Relaxed structures from a DFT study of Ge on Sb's site in Sb2Se3 (Pnma)

They can include metastable forms and reference structures, such as a clean host or a free molecule. Learned potentials proposed many of the starting structures, and made any amorphous part.

A periodic cell (GeSb23Se36, charge -1), relaxed in r2SCAN+rVV10:
60
Lattice="0 0 -11.609 0 -11.9659 0 -12.0115 0 0" pbc="T T T"
Sb -4.264 -8.967 -11.167
Sb -4.276 -4.976 -11.176
Sb -4.263 -0.983 -11.17
Se -10.486 -9.046 -10.976
Se -10.474 -5.028 -10.989
Se -10.477 -1.003 -10.979
Se -6.652 -8.978 -10.107
Se -6.65 -4.986 -10.104
Se -6.651 -0.998 -10.113
Sb -11.639 -7.047 -9.656
Sb -11.639 -2.978 -9.666
Ge -11.595 -11.001 -9.63
Se -3.476 -10.965 -9.36
Se -3.472 -6.973 -9.361
Se -3.475 -2.987 -9.363
Se -9.513 -10.982 -8.097
Se -9.494 -6.997 -8.057
Se -9.494 -3.007 -8.061
Sb -5.645 -10.941 -7.792
Sb -5.635 -6.951 -7.786
Sb -5.634 -2.964 -7.779
Se -0.651 -8.972 -7.282
Se -0.643 -4.981 -7.285
Se -0.649 -0.979 -7.288
Se -4.47 -8.943 -6.43
Se -4.463 -4.95 -6.427
Se -4.47 -0.957 -6.424
Sb -10.261 -9.032 -6.294
Sb -10.26 -0.992 -6.299
Sb -10.283 -5.01 -6.235
Sb -1.721 -10.943 -5.354
Sb -1.714 -6.975 -5.376
Sb -1.713 -2.948 -5.385
Se -7.538 -11.008 -5.167
Se -7.541 -7.019 -5.176
Se -7.54 -3.028 -5.172
Se -11.346 -10.973 -4.32
Se -11.355 -6.979 -4.306
Se -11.356 -2.991 -4.314
Sb -6.377 -9.006 -3.809
Sb -6.381 -5.019 -3.807
Sb -6.37 -1.032 -3.81
Se -2.498 -8.953 -3.555
Se -2.514 -4.965 -3.571
Se -2.493 -0.982 -3.557
Se -8.549 -8.986 -2.246
Se -8.554 -4.996 -2.246
Se -8.544 -1.005 -2.248
Sb -0.36 -4.954 -2.027
Sb -0.345 -0.945 -1.951
Sb -0.349 -8.961 -1.943
Se -5.385 -10.969 -1.484
Se -5.397 -6.985 -1.485
Se -5.395 -2.996 -1.49
Se -1.555 -10.93 -0.619
Se -1.53 -6.942 -0.622
Se -1.53 -2.941 -0.626
Sb -7.772 -10.992 -0.423
Sb -7.791 -7.012 -0.427
Sb -7.786 -2.999 -0.426

A periodic cell (GeSb23Se36, charge +1), relaxed in r2SCAN+rVV10:
60
Lattice="0 0 -11.609 0 -11.9659 0 -12.0115 0 0" pbc="T T T"
Sb -4.251 -8.931 -11.189
Sb -4.245 -4.945 -11.193
Sb -4.195 -0.938 -11.161
Se -10.477 -9.045 -10.992
Se -10.487 -5.008 -10.961
Se -11.805 -0.67 -10.566
Se -6.619 -8.936 -10.103
Se -6.621 -4.933 -10.113
Se -6.564 -0.966 -10.098
Sb -11.694 -7.03 -9.726
Se -3.41 -10.92 -9.385
Ge -11.114 -10.7 -9.382
Se -3.464 -6.93 -9.379
Sb -11.824 -3.13 -9.363
Se -3.418 -2.953 -9.366
Se -9.236 -11.149 -8.054
Se -9.48 -7.022 -8.114
Se -9.542 -3.014 -8.065
Sb -5.585 -10.901 -7.836
Se -0.46 -9.439 -7.761
Sb -5.619 -6.915 -7.789
Sb -5.591 -2.915 -7.81
Se -0.66 -5.054 -7.271
Se -0.665 -1.092 -7.159
Sb -10.179 -9.064 -6.388
Se -4.458 -8.908 -6.441
Se -4.465 -4.92 -6.409
Se -4.459 -0.926 -6.405
Sb -10.254 -5.151 -6.252
Sb -10.28 -1.192 -6.116
Sb -1.725 -3.036 -5.399
Sb -1.766 -11.086 -5.328
Sb -1.862 -6.924 -5.289
Se -7.552 -10.945 -5.177
Se -7.558 -6.989 -5.182
Se -7.562 -2.993 -5.206
Se -11.376 -7.136 -4.533
Se -11.38 -10.969 -4.315
Se -11.355 -3.076 -4.288
Sb -6.378 -8.976 -3.824
Sb -6.391 -4.984 -3.821
Sb -6.435 -0.998 -3.818
Se -2.556 -8.937 -3.564
Se -2.519 -1.029 -3.561
Se -2.442 -5.066 -3.496
Se -8.538 -8.945 -2.233
Se -8.553 -4.948 -2.231
Se -8.598 -0.961 -2.219
Sb -0.379 -8.917 -2.094
Sb -0.324 -0.877 -2.077
Sb -0.212 -5.001 -1.847
Se -5.376 -10.937 -1.492
Se -5.352 -6.929 -1.5
Se -5.389 -2.942 -1.511
Se -1.571 -10.84 -0.797
Se -1.432 -2.991 -0.685
Se -1.5 -6.958 -0.576
Sb -7.751 -10.919 -0.443
Sb -7.725 -6.93 -0.425
Sb -7.747 -2.967 -0.427

A periodic cell (GeSb23Se36, charge +3), relaxed in r2SCAN+rVV10:
60
Lattice="0 0 -11.609 0 -11.9659 0 -12.0115 0 0" pbc="T T T"
Sb -4.242 -8.897 -11.157
Sb -4.242 -4.879 -11.221
Sb -4.239 -0.911 -11.156
Se -10.4 -1.257 -10.971
Se -10.608 -5.176 -10.898
Se -11.856 -9.859 -10.717
Se -6.595 -8.89 -10.087
Se -6.597 -4.919 -10.117
Se -6.615 -0.915 -10.115
Sb -11.819 -3.128 -9.748
Se -3.397 -10.893 -9.379
Se -3.404 -6.902 -9.381
Se -3.426 -2.907 -9.388
Ge -11.096 -11.638 -9.337
Sb -12.005 -6.879 -9.279
Se -9.279 -10.889 -8.081
Se -9.615 -7.109 -8.127
Se -9.521 -3.107 -8.142
Sb -5.558 -10.877 -7.819
Sb -5.564 -6.873 -7.78
Sb -5.583 -2.895 -7.78
Se -0.478 -0.778 -7.698
Se -0.671 -5.045 -7.357
Se -0.713 -9.004 -7.172
Se -4.447 -8.869 -6.384
Sb -10.182 -5.01 -6.386
Se -4.442 -4.866 -6.385
Se -4.435 -0.9 -6.401
Sb -10.186 -1.134 -6.313
Sb -10.294 -8.967 -6.156
Sb -1.794 -7.036 -5.443
Sb -1.774 -10.983 -5.334
Se -7.59 -6.931 -5.251
Se -7.586 -10.933 -5.215
Se -7.589 -2.926 -5.225
Sb -1.892 -2.99 -5.073
Se -11.345 -2.969 -4.488
Se -11.364 -11.062 -4.324
Se -11.4 -6.994 -4.317
Sb -6.408 -0.938 -3.865
Sb -6.494 -8.925 -3.822
Sb -6.446 -4.949 -3.825
Se -2.478 -9.046 -3.584
Se -2.459 -4.942 -3.46
Se -2.45 -0.942 -3.333
Sb -0.163 -8.847 -2.35
Se -8.635 -8.894 -2.211
Se -8.593 -4.919 -2.228
Se -8.54 -0.929 -2.228
Sb -0.088 -1.058 -2.046
Sb -0.216 -4.994 -1.812
Se -5.4 -10.879 -1.522
Se -5.38 -6.897 -1.539
Se -5.327 -2.93 -1.532
Se -1.472 -7.039 -0.783
Se -1.305 -10.945 -0.64
Se -1.439 -2.96 -0.602
Sb -7.746 -10.902 -0.432
Sb -7.729 -6.884 -0.434
Sb -7.685 -2.938 -0.441

A periodic cell (GeSb23Se36, atomic moments summing to 0.7 μB), relaxed in r2SCAN+rVV10:
60
Lattice="0 0 -11.609 0 -11.9659 0 -12.0115 0 0" pbc="T T T"
Sb -4.269 -8.966 -11.159
Sb -4.281 -4.979 -11.16
Sb -4.267 -0.986 -11.161
Se -10.477 -9.031 -10.962
Se -10.463 -5.012 -10.98
Se -10.472 -0.979 -10.97
Se -6.651 -8.975 -10.097
Se -6.651 -4.985 -10.091
Se -6.648 -0.996 -10.101
Sb -11.644 -7.026 -9.662
Sb -11.643 -2.965 -9.675
Ge -11.56 -10.977 -9.647
Se -3.467 -10.966 -9.358
Se -3.462 -6.978 -9.357
Se -3.465 -2.987 -9.359
Se -9.512 -10.967 -8.098
Se -9.501 -6.987 -8.062
Se -9.504 -2.99 -8.068
Sb -5.63 -10.934 -7.787
Sb -5.622 -6.945 -7.778
Sb -5.625 -2.957 -7.774
Se -0.669 -8.982 -7.308
Se -0.661 -4.979 -7.293
Se -0.664 -0.971 -7.306
Se -4.472 -8.936 -6.411
Se -4.463 -4.942 -6.415
Se -4.47 -0.95 -6.411
Sb -10.277 -9.018 -6.302
Sb -10.273 -0.984 -6.303
Sb -10.287 -5 -6.245
Sb -1.705 -6.987 -5.376
Sb -1.698 -2.956 -5.383
Sb -1.714 -10.951 -5.346
Se -7.549 -11.011 -5.182
Se -7.552 -7.022 -5.188
Se -7.549 -3.032 -5.188
Se -11.34 -10.972 -4.309
Se -11.343 -6.984 -4.305
Se -11.34 -2.994 -4.309
Sb -6.399 -9.01 -3.815
Sb -6.399 -5.022 -3.814
Sb -6.395 -1.033 -3.816
Se -2.509 -4.969 -3.573
Se -2.497 -8.961 -3.546
Se -2.488 -0.989 -3.542
Se -8.564 -8.985 -2.24
Se -8.565 -4.995 -2.247
Se -8.562 -1.007 -2.242
Sb -0.35 -4.976 -2.034
Sb -0.345 -8.979 -1.938
Sb -0.331 -0.974 -1.943
Se -5.384 -10.973 -1.494
Se -5.392 -6.984 -1.495
Se -5.39 -2.998 -1.494
Se -1.56 -10.962 -0.611
Se -1.534 -6.96 -0.629
Se -1.536 -2.973 -0.636
Sb -7.76 -10.989 -0.429
Sb -7.779 -7.003 -0.435
Sb -7.775 -3.001 -0.433

A periodic cell (GeSb23Se36, charge +2, atomic moments summing to 0.6 μB), relaxed in r2SCAN+rVV10:
60
Lattice="0 0 -11.609 0 -11.9659 0 -12.0115 0 0" pbc="T T T"
Sb -4.242 -8.916 -11.16
Sb -4.228 -4.949 -11.196
Sb -4.196 -0.937 -11.137
Se -10.501 -9.033 -10.974
Se -10.529 -4.989 -10.942
Se -0.136 -0.507 -10.504
Se -6.617 -8.934 -10.107
Se -6.595 -4.932 -10.112
Se -6.56 -0.96 -10.085
Sb -11.728 -7.01 -9.724
Se -3.414 -10.904 -9.366
Se -3.424 -6.933 -9.37
Se -3.383 -2.953 -9.369
Ge -11.238 -10.612 -9.339
Sb -11.857 -3.145 -9.304
Se -9.324 -11.151 -8.075
Se -9.49 -7.024 -8.123
Se -9.544 -2.993 -8.091
Sb -5.587 -10.898 -7.816
Sb -5.591 -6.92 -7.788
Sb -5.555 -2.929 -7.8
Se -0.488 -9.312 -7.666
Se -0.636 -5.052 -7.31
Se -0.648 -1.099 -7.175
Se -4.441 -8.905 -6.416
Se -4.437 -4.928 -6.401
Se -4.443 -0.918 -6.398
Sb -10.169 -9.05 -6.342
Sb -10.209 -5.149 -6.301
Sb -10.252 -1.159 -6.13
Sb -1.764 -11.041 -5.372
Sb -1.73 -3.056 -5.412
Se -7.564 -10.952 -5.189
Se -7.559 -6.988 -5.199
Sb -1.853 -6.955 -5.217
Se -7.561 -2.997 -5.228
Se -11.345 -7.1 -4.514
Se -11.368 -10.975 -4.343
Se -11.359 -3.065 -4.29
Sb -6.384 -8.977 -3.826
Sb -6.402 -4.98 -3.828
Sb -6.441 -1.002 -3.829
Se -2.486 -1.018 -3.603
Se -2.496 -9.011 -3.487
Se -2.427 -5.061 -3.479
Se -8.532 -8.943 -2.223
Se -8.549 -4.942 -2.223
Se -8.597 -0.972 -2.219
Sb -0.238 -1.029 -2.246
Sb -0.264 -8.92 -2.065
Sb -0.169 -4.998 -1.819
Se -5.357 -10.937 -1.511
Se -5.35 -6.924 -1.502
Se -5.362 -2.953 -1.511
Se -1.446 -10.949 -0.774
Se -1.417 -2.961 -0.72
Se -1.483 -6.973 -0.614
Sb -7.72 -10.935 -0.449
Sb -7.715 -6.937 -0.42
Sb -7.719 -2.97 -0.427

A periodic cell (GeSb23Se36, charge -1), relaxed in r2SCAN+rVV10:
60
Lattice="0 0 -11.609 0 -11.9659 0 -12.0115 0 0" pbc="T T T"
Sb -4.301 -8.965 -11.215
Sb -4.302 -0.928 -11.225
Sb -4.239 -4.948 -11.136
Se -10.466 -9.025 -10.964
Se -10.478 -5.049 -10.968
Se -10.472 -1.072 -10.958
Se -6.634 -8.961 -10.089
Se -6.609 -4.966 -10.075
Se -6.633 -0.964 -10.099
Sb -11.661 -11.019 -9.631
Sb -11.682 -7.036 -9.639
Sb -11.689 -3.044 -9.635
Se -3.451 -10.94 -9.389
Se -3.43 -6.964 -9.377
Se -3.428 -2.957 -9.374
Se -9.517 -7.015 -8.054
Se -9.518 -3.031 -8.054
Se -9.502 -11.002 -8.048
Sb -5.591 -10.925 -7.806
Sb -5.6 -6.958 -7.838
Sb -5.598 -2.939 -7.827
Se -0.65 -8.994 -7.28
Se -0.652 -5 -7.271
Se -0.649 -1.009 -7.285
Se -4.451 -8.935 -6.42
Se -4.473 -4.937 -6.419
Se -4.45 -0.939 -6.422
Sb -10.269 -9.022 -6.242
Sb -10.265 -5.034 -6.242
Sb -10.266 -1.045 -6.249
Sb -1.756 -10.968 -5.355
Sb -1.753 -6.977 -5.366
Sb -1.747 -2.994 -5.371
Se -7.577 -10.981 -5.167
Se -7.561 -7.007 -5.197
Se -7.556 -3.003 -5.197
Se -11.367 -10.989 -4.317
Se -11.372 -7.005 -4.316
Se -11.366 -3.01 -4.322
Sb -6.412 -5 -3.856
Sb -6.436 -8.991 -3.774
Sb -6.443 -0.998 -3.768
Se -2.5 -4.986 -3.553
Se -2.5 -8.975 -3.544
Se -2.499 -1.002 -3.547
Se -8.55 -9.004 -2.181
Se -8.548 -4.969 -2.232
Se -8.551 -0.948 -2.183
Sb -0.32 -8.959 -1.999
Sb -0.322 -4.971 -2.001
Sb -0.324 -0.984 -1.992
Se -5.415 -10.945 -1.481
Se -5.38 -6.957 -1.502
Se -5.38 -2.967 -1.498
Se -1.498 -10.946 -0.632
Se -1.515 -6.953 -0.647
Se -1.516 -2.972 -0.639
Ge -7.715 -10.944 -0.44
Sb -7.758 -7.002 -0.446
Sb -7.753 -2.927 -0.433

A periodic cell (GeSb23Se36, charge +1), relaxed in r2SCAN+rVV10:
60
Lattice="0 0 -11.609 0 -11.9659 0 -12.0115 0 0" pbc="T T T"
Sb -4.261 -9.016 -11.236
Sb -4.299 -5.042 -11.178
Sb -4.179 -1.051 -11.053
Se -10.456 -9.054 -10.982
Se -10.505 -5.075 -10.974
Se -10.49 -1.089 -10.942
Se -6.861 -9.411 -10.559
Se -6.689 -4.961 -10.089
Se -6.585 -0.983 -10.029
Sb -11.689 -7.077 -9.651
Sb -11.663 -11.03 -9.611
Sb -11.707 -3.063 -9.639
Se -3.649 -7.091 -9.387
Se -3.462 -10.928 -9.325
Se -3.484 -3.008 -9.275
Se -9.511 -11.018 -8.024
Se -9.541 -7.034 -8.038
Se -9.542 -3.05 -8.039
Sb -5.736 -2.929 -7.864
Sb -5.654 -10.948 -7.771
Sb -5.783 -6.92 -7.67
Se -0.665 -9.013 -7.26
Se -0.675 -5.023 -7.261
Se -0.672 -1.031 -7.28
Se -4.524 -4.979 -6.467
Se -4.463 -8.887 -6.418
Se -4.529 -0.94 -6.414
Sb -10.294 -9.033 -6.236
Sb -10.3 -5.045 -6.236
Sb -10.302 -1.069 -6.245
Sb -1.735 -10.993 -5.323
Sb -1.739 -6.989 -5.341
Sb -1.76 -3.02 -5.348
Se -7.505 -10.931 -5.19
Se -7.54 -6.912 -5.182
Se -7.666 -2.906 -5.037
Se -11.377 -11.008 -4.27
Se -11.38 -7.005 -4.263
Se -11.396 -3.034 -4.3
Sb -6.191 -8.91 -4.03
Sb -6.317 -0.946 -3.829
Sb -6.424 -4.89 -3.73
Se -2.486 -8.986 -3.531
Se -2.557 -5.002 -3.538
Se -2.504 -1.031 -3.528
Se -8.44 -8.949 -2.337
Se -8.578 -4.931 -2.188
Sb -0.326 -8.973 -1.961
Sb -0.399 -4.991 -1.973
Sb -0.354 -1.006 -1.938
Se -8.377 -0.588 -1.905
Se -5.015 -10.912 -1.811
Se -5.369 -6.928 -1.461
Se -5.364 -2.957 -1.431
Ge -7.216 -10.604 -1.073
Se -1.507 -10.957 -0.588
Se -1.565 -6.99 -0.606
Se -1.574 -2.979 -0.589
Sb -7.812 -6.944 -0.503
Sb -7.67 -2.888 -0.225

A periodic cell (GeSb23Se36, atomic moments summing to 0.7 μB), relaxed in r2SCAN+rVV10:
60
Lattice="0 0 -11.609 0 -11.9659 0 -12.0115 0 0" pbc="T T T"
Sb -4.246 -8.939 -11.198
Sb -4.285 -4.942 -11.171
Sb -4.25 -0.937 -11.212
Se -10.462 -9.032 -10.969
Se -10.492 -5.059 -10.976
Se -10.479 -1.091 -10.964
Se -6.658 -9.038 -10.191
Se -6.653 -0.877 -10.188
Se -6.657 -4.964 -10.091
Sb -11.649 -11.026 -9.626
Sb -11.674 -7.049 -9.637
Sb -11.689 -3.054 -9.628
Se -3.46 -10.934 -9.368
Se -3.49 -6.963 -9.362
Se -3.509 -2.95 -9.356
Se -9.497 -11.012 -8.034
Se -9.52 -7.019 -8.043
Se -9.522 -3.037 -8.047
Sb -5.616 -10.919 -7.786
Sb -5.663 -6.955 -7.825
Sb -5.672 -2.93 -7.81
Se -0.654 -9.004 -7.279
Se -0.661 -5.01 -7.268
Se -0.658 -1.012 -7.28
Se -4.546 -4.932 -6.451
Se -4.473 -8.911 -6.417
Se -4.471 -0.95 -6.427
Sb -10.279 -9.026 -6.239
Sb -10.283 -5.035 -6.239
Sb -10.281 -1.054 -6.245
Sb -1.751 -6.992 -5.356
Sb -1.752 -2.994 -5.362
Sb -1.747 -10.975 -5.347
Se -7.541 -10.977 -5.182
Se -7.597 -7.014 -5.139
Se -7.601 -2.968 -5.13
Se -11.372 -10.997 -4.302
Se -11.379 -7.004 -4.306
Se -11.381 -3.022 -4.31
Sb -6.363 -8.991 -3.83
Sb -6.441 -4.988 -3.796
Sb -6.368 -0.984 -3.808
Se -2.538 -4.995 -3.558
Se -2.509 -8.983 -3.539
Se -2.509 -1.007 -3.541
Se -8.468 -9.09 -2.161
Se -8.573 -4.962 -2.21
Se -8.472 -0.834 -2.135
Sb -0.335 -8.965 -1.986
Sb -0.372 -4.979 -1.994
Sb -0.342 -0.993 -1.974
Se -5.183 -10.94 -1.608
Se -5.376 -6.947 -1.492
Se -5.379 -2.966 -1.489
Se -1.503 -10.95 -0.612
Ge -7.412 -10.925 -0.607
Se -1.545 -6.97 -0.629
Se -1.549 -2.974 -0.621
Sb -7.754 -7.007 -0.424
Sb -7.754 -2.912 -0.41

A periodic cell (GeSb23Se36, charge +3), relaxed in r2SCAN+rVV10:
60
Lattice="0 0 -11.609 0 -11.9659 0 -12.0115 0 0" pbc="T T T"
Sb -4.255 -4.924 -11.214
Sb -4.273 -8.922 -11.144
Sb -4.251 -0.922 -11.119
Se -10.482 -9.016 -10.98
Se -10.507 -5.048 -10.971
Se -0.492 -0.198 -10.29
Se -6.652 -8.909 -10.106
Se -6.602 -4.936 -10.101
Se -6.611 -0.949 -10.076
Sb -11.724 -7.008 -9.715
Se -3.427 -6.941 -9.393
Se -3.402 -2.932 -9.377
Se -3.51 -10.873 -9.323
Ge -11.275 -10.449 -9.259
Sb -11.844 -3.274 -9.269
Se -9.488 -3.042 -8.164
Se -9.347 -11.137 -8.138
Se -9.466 -7.04 -8.147
Sb -5.659 -10.879 -7.765
Sb -5.566 -6.909 -7.785
Sb -5.567 -2.921 -7.784
Se -0.492 -9.205 -7.594
Se -0.573 -5.057 -7.374
Se -0.618 -1.104 -7.374
Se -4.462 -8.907 -6.377
Sb -10.107 -5.16 -6.35
Se -4.424 -4.909 -6.404
Se -4.476 -0.898 -6.381
Sb -10.155 -9.036 -6.258
Sb -10.24 -1.13 -6.253
Sb -1.766 -11.063 -5.368
Sb -1.749 -3.105 -5.42
Se -7.569 -2.994 -5.253
Se -7.598 -10.949 -5.172
Se -7.558 -6.969 -5.21
Sb -1.846 -7.088 -5.139
Se -11.31 -7.1 -4.506
Se -11.332 -11.017 -4.427
Se -11.349 -3.061 -4.362
Sb -6.402 -8.979 -3.812
Sb -6.416 -4.968 -3.83
Sb -6.463 -1 -3.834
Se -2.479 -1.04 -3.608
Se -2.391 -5.092 -3.537
Se -2.45 -9.123 -3.43
Sb -0.182 -1.172 -2.32
Se -8.559 -8.927 -2.226
Se -8.563 -4.928 -2.239
Se -8.611 -0.978 -2.204
Sb -0.155 -8.977 -1.963
Sb -0.106 -5.03 -1.817
Se -5.396 -10.941 -1.538
Se -5.345 -6.914 -1.525
Se -5.384 -2.931 -1.493
Se -1.408 -3.006 -0.787
Se -1.412 -11.075 -0.709
Se -1.479 -7.025 -0.691
Sb -7.743 -10.92 -0.448
Sb -7.701 -6.923 -0.43
Sb -7.747 -2.972 -0.421

A periodic cell (GeSb23Se36, charge +1), relaxed in r2SCAN+rVV10:
60
Lattice="0 0 -11.609 0 -11.9659 0 -12.0115 0 0" pbc="T T T"
Sb -4.275 -8.896 -11.185
Sb -4.237 -4.884 -11.173
Sb -4.248 -0.903 -11.193
Se -10.54 -5.213 -10.989
Se -10.427 -1.147 -11.042
Se -10.81 -9.404 -10.814
Se -6.643 -8.894 -10.119
Se -6.621 -4.93 -10.122
Se -6.622 -0.929 -10.127
Sb -11.676 -3.132 -9.69
Ge -10.871 -11.374 -9.469
Se -3.413 -10.883 -9.409
Sb -11.763 -7.128 -9.448
Se -3.437 -6.918 -9.373
Se -3.441 -2.925 -9.382
Se -9.521 -7.12 -8.063
Se -9.463 -3.116 -8.138
Se -9.112 -11.005 -7.962
Se -0.368 -0.616 -7.88
Sb -5.574 -10.875 -7.848
Sb -5.599 -6.892 -7.813
Sb -5.62 -2.898 -7.81
Se -0.606 -5.087 -7.402
Se -0.611 -9.049 -7.239
Se -4.446 -0.905 -6.461
Se -4.45 -8.879 -6.429
Se -4.478 -4.882 -6.423
Sb -10.178 -1.118 -6.374
Sb -10.242 -5.052 -6.299
Sb -10.261 -8.98 -6.088
Sb -1.709 -7.084 -5.503
Sb -1.733 -11.004 -5.369
Sb -1.833 -3.108 -5.298
Se -7.529 -10.941 -5.164
Se -7.571 -6.96 -5.207
Se -7.569 -2.923 -5.223
Se -11.376 -3.006 -4.497
Se -11.353 -7.024 -4.362
Se -11.357 -11.1 -4.344
Sb -6.428 -8.926 -3.781
Sb -6.428 -4.954 -3.833
Sb -6.364 -0.966 -3.843
Se -2.479 -9.059 -3.649
Se -2.47 -5.002 -3.583
Se -2.535 -1.11 -3.57
Se -8.586 -4.909 -2.255
Se -8.525 -0.947 -2.26
Se -8.607 -8.916 -2.228
Sb -0.37 -1.036 -2.051
Sb -0.374 -9.102 -1.979
Sb -0.282 -5.043 -1.913
Se -5.388 -6.897 -1.551
Se -5.372 -10.897 -1.509
Se -5.337 -2.945 -1.52
Se -1.632 -11.082 -0.75
Se -1.577 -7.043 -0.74
Se -1.48 -3.041 -0.609
Sb -7.754 -10.905 -0.458
Sb -7.716 -2.912 -0.455
Sb -7.745 -6.875 -0.448

A periodic cell (GeSb23Se36, charge +1), relaxed in r2SCAN+rVV10:
60
Lattice="0 0 -11.609 0 -11.9659 0 -12.0115 0 0" pbc="T T T"
Sb -4.271 -8.964 -11.181
Sb -4.253 -4.987 -11.184
Sb -4.219 -0.983 -11.202
Se -10.542 -8.966 -10.977
Se -10.504 -4.977 -10.902
Se -10.332 -0.764 -10.54
Se -6.638 -8.977 -10.106
Se -6.626 -4.985 -10.106
Se -6.578 -1.008 -10.128
Ge -11.869 -10.774 -9.719
Sb -11.724 -6.994 -9.667
Se -3.439 -10.968 -9.38
Se -3.452 -6.979 -9.367
Sb -11.732 -3.025 -9.403
Se -3.421 -2.992 -9.38
Se -9.512 -11.528 -8.633
Se -9.545 -7.001 -8.04
Se -9.483 -3.047 -8.006
Sb -5.611 -10.956 -7.825
Sb -5.616 -6.951 -7.805
Sb -5.575 -2.977 -7.79
Se -0.704 -8.987 -7.293
Se -0.621 -4.957 -7.303
Se -0.681 -0.992 -7.296
Se -4.48 -8.953 -6.423
Se -4.449 -4.975 -6.404
Se -4.461 -0.961 -6.403
Sb -10.227 -5.008 -6.253
Sb -10.304 -1.051 -6.279
Sb -10.399 -8.833 -6.17
Sb -1.721 -2.971 -5.425
Sb -1.784 -10.894 -5.349
Sb -1.814 -6.977 -5.3
Se -7.627 -11.012 -5.241
Se -7.577 -7.023 -5.198
Se -7.559 -3.044 -5.196
Se -11.308 -7.032 -4.405
Se -11.414 -10.962 -4.286
Se -11.339 -2.94 -4.343
Sb -6.43 -9.034 -3.861
Sb -6.456 -1.011 -3.855
Sb -6.402 -5.031 -3.804
Se -2.51 -1.005 -3.554
Se -2.497 -8.93 -3.516
Se -2.387 -4.985 -3.533
Se -8.575 -8.99 -2.245
Se -8.567 -4.994 -2.234
Se -8.598 -1.009 -2.219
Sb -0.326 -0.909 -2.143
Sb -0.281 -8.934 -1.875
Sb -0.256 -4.923 -1.838
Se -5.35 -10.977 -1.519
Se -5.379 -6.992 -1.511
Se -5.365 -3.002 -1.521
Se -1.505 -10.923 -0.655
Se -1.537 -6.906 -0.593
Se -1.396 -2.901 -0.592
Sb -7.725 -10.986 -0.458
Sb -7.756 -7.005 -0.442
Sb -7.723 -3.016 -0.433

A periodic cell (GeSb23Se36, atomic moments summing to 0.7 μB), relaxed in r2SCAN+rVV10:
60
Lattice="0 0 -11.609 0 -11.9659 0 -12.0115 0 0" pbc="T T T"
Sb -4.272 -8.891 -11.157
Sb -4.282 -4.894 -11.156
Sb -4.278 -0.9 -11.16
Se -10.478 -9.122 -10.963
Se -10.496 -5.061 -10.966
Se -10.519 -1.011 -10.956
Se -6.658 -8.908 -10.104
Se -6.664 -4.925 -10.101
Se -6.661 -0.935 -10.101
Ge -11.293 -11.017 -9.575
Sb -11.636 -7.096 -9.612
Sb -11.667 -3.04 -9.612
Se -3.466 -10.901 -9.358
Se -3.47 -6.915 -9.353
Se -3.469 -2.92 -9.353
Se -9.475 -7.062 -8.055
Se -9.503 -3.048 -8.057
Se -9.399 -11.056 -8.011
Sb -5.643 -10.877 -7.814
Sb -5.64 -6.887 -7.789
Sb -5.64 -2.903 -7.785
Se -0.602 -9.098 -7.355
Se -0.626 -5.051 -7.333
Se -0.621 -1.026 -7.3
Se -4.489 -8.881 -6.425
Se -4.479 -4.89 -6.418
Se -4.487 -0.901 -6.423
Sb -10.263 -5.082 -6.252
Sb -10.257 -9.068 -6.238
Sb -10.26 -1.106 -6.213
Sb -1.733 -11.044 -5.401
Sb -1.726 -7.066 -5.411
Sb -1.722 -3.025 -5.436
Se -7.56 -10.941 -5.161
Se -7.559 -6.953 -5.171
Se -7.561 -2.967 -5.18
Se -11.377 -11.029 -4.312
Se -11.363 -7.055 -4.348
Se -11.369 -3.066 -4.343
Sb -6.396 -8.944 -3.803
Sb -6.399 -4.959 -3.803
Sb -6.402 -0.975 -3.806
Se -2.528 -9.012 -3.591
Se -2.504 -5.053 -3.614
Se -2.514 -1.062 -3.589
Se -8.567 -8.922 -2.234
Se -8.576 -4.933 -2.243
Se -8.571 -0.955 -2.236
Sb -0.411 -9.037 -1.982
Sb -0.384 -5.032 -2.006
Sb -0.388 -1.011 -1.961
Se -5.374 -10.911 -1.498
Se -5.38 -6.914 -1.495
Se -5.391 -2.934 -1.487
Se -1.583 -11.006 -0.62
Se -1.547 -7.013 -0.619
Se -1.563 -3.037 -0.643
Sb -7.756 -10.918 -0.439
Sb -7.765 -6.92 -0.437
Sb -7.774 -2.945 -0.427
